Relaxed structures: HfMo5N6

In HfMo5N6, every Mo atom was replaced by Ti, Nb or W. Each began in the structure of HfMo5N6, and the atoms and the lattice relaxed within its symmetry.

HfTi5N6 (P-31m), held on the lattice of HfMo5N6, relaxed in PBE:
{"group": "P-31m", "cell": {"a": 5.011, "c": 5.724}, "sites": [["Hf", "1b", 0, 0, 0.5], ["N", "6k", 0, 0.3377, 0.2414], ["Ti", "1a", 0, 0, 0], ["Ti", "2c", "1/3", "2/3", 0], ["Ti", "2d", "1/3", "2/3", 0.5]]}
